Relaxed structures: SnGeSi2O8

One point defect at a time was put into SnGeSi2O8: O vacancy (site 3 of 4); Ge-on-Si antisite; H interstitial. The perfect cell has 24 atoms. Its lattice was held, and the atoms relaxed.

A neutral O vacancy (site 3 of 4) in SnGeSi2O8 (C2), 24-atom cell, relaxed in PBEsol:
23
Lattice="0 -7.1213 0 7.1363 0 0.0002 -3.568 -3.5607 7.2482" pbc="T T T"
Si 5.043 -3.712 0.048
Si 1.261 -7.079 0.097
O 4.074 -4.983 0.333
O 0.29 -1.231 0.468
O 2.225 -6.849 1.403
O 5.929 -3.411 1.366
Ge 3.57 -5.822 1.804
Ge -0.002 -2.228 1.861
O 1.42 -3.165 2.219
O 4.834 -6.925 2.259
O 3.247 -4.765 3.157
O -0.57 -8.575 3.318
Si 2.328 -3.457 3.547
Si -1.415 -7.193 3.6
O -0.311 -5.986 3.743
O 3.255 -2.19 3.937
O 1.433 -3.754 4.878
O -2.242 -7.228 4.994
Sn -0.03 -4.934 5.336
Sn 3.264 -8.216 5.589
O -1.482 -3.865 5.983
O 0.659 -5.987 6.814
O -3.182 -9.331 7.06

A neutral Ge-on-Si antisite in SnGeSi2O8 (C2), 24-atom cell, relaxed in PBEsol:
24
Lattice="0 -7.1213 0 7.1363 0 0.0002 -3.568 -3.5607 7.2482" pbc="T T T"
Si 1.258 -7.119 0.094
Si 4.836 -3.547 0.081
O 3.882 -4.835 0.399
O 0.421 -1.37 0.389
O 5.846 -3.375 1.349
O 2.167 -6.829 1.414
Ge 3.532 -5.814 1.799
Ge 0.036 -2.33 1.795
O 4.861 -6.915 2.102
O 1.374 -3.372 2.218
O -0.322 -8.565 3.261
O 3.22 -4.901 3.257
Ge -1.289 -7.124 3.535
Si 2.317 -3.562 3.535
O 3.296 -2.268 3.742
O -0.239 -5.74 3.758
O 1.524 -3.696 4.957
O -2.128 -7.266 5.069
Sn 3.517 -8.476 5.443
Sn 0.028 -4.843 5.464
O 2.014 -7.321 5.892
O -1.465 -3.691 5.951
O -3.353 -9.451 7.096
O 0.347 -5.775 7.135
